Relaxed structures: CoAg

Films of CoAg with (10-10) faces were cut to different thicknesses. Each has the bulk's composition, and bare surfaces. Indices refer to the conventional cell of the ordered crystal (R-3m). On the cubic axes of the simpler crystal in which Co and Ag aren't told apart, (10-10) is of the type {211}. The in-plane lattice was held at the bulk's, and all atoms relaxed.

The (10-10) surface of CoAg (R-3m), 3.9 Å film, spin-polarized, relaxed in PBE (VASP):
10
Lattice="2.7113 0 0 0 13.7161 0 0 0 16.1308" pbc="T T F"
Ag 1.356 9.188 6.749
Ag 0 4.929 6.76
Co 1.356 2.611 7.142
Co 0 11.493 7.263
Ag 1.356 0 8.065
Co 1.356 6.858 8.065
Co 0 2.223 8.868
Co 1.356 11.105 8.989
Ag 1.356 4.528 9.382
Ag 0 8.787 9.371

The (10-10) surface of CoAg (R-3m), 4.7 Å film, spin-polarized, relaxed in PBE (VASP):
12
Lattice="2.7113 0 0 0 13.7161 0 0 0 16.9135" pbc="T T F"
Ag 1.356 9.228 6.727
Co 1.356 2.703 7.028
Ag 0 5.013 7.181
Ag 1.356 0.009 7.46
Co 0 11.39 7.549
Co 1.356 7.087 8.23
Co 0 2.057 8.683
Co 1.356 11.47 9.365
Ag 0 9.135 9.453
Ag 1.356 4.131 9.732
Co 0 6.441 9.886
Ag 0 13.632 10.186

The (10-10) surface of CoAg (R-3m), 5.5 Å film, spin-polarized, relaxed in PBE (VASP):
14
Lattice="2.7113 0 0 0 13.7161 0 0 0 17.6962" pbc="T T F"
Ag 1.356 9.414 6.368
Co 1.356 2.569 6.999
Ag 0 4.826 7.311
Co 0 11.494 7.53
Ag 1.356 0.061 7.741
Co 1.356 6.909 8.278
Co 0 2.286 8.848
Ag 0 9.144 8.848
Co 1.356 11.38 9.418
Ag 1.356 4.511 9.955
Co 0 6.794 10.166
Ag 0 13.462 10.385
Co 1.356 2.003 10.697
Ag 1.356 8.874 11.328

The (10-10) surface of CoAg (R-3m), 6.3 Å film, spin-polarized, relaxed in PBE (VASP):
16
Lattice="2.7113 0 0 0 13.7161 0 0 0 18.4789" pbc="T T F"
Ag 1.356 9.195 6.608
Ag 0 5.119 6.826
Co 1.356 2.737 7.246
Co 0 11.419 7.556
Ag 1.356 0.053 7.716
Co 1.356 7.026 8.298
Co 0 2.06 9.006
Ag 0 9.218 9.148
Ag 1.356 4.499 9.331
Co 1.356 11.656 9.473
Co 0 6.69 10.181
Ag 0 13.663 10.763
Co 1.356 2.297 10.923
Co 0 10.979 11.233
Ag 1.356 8.597 11.653
Ag 0 4.521 11.871
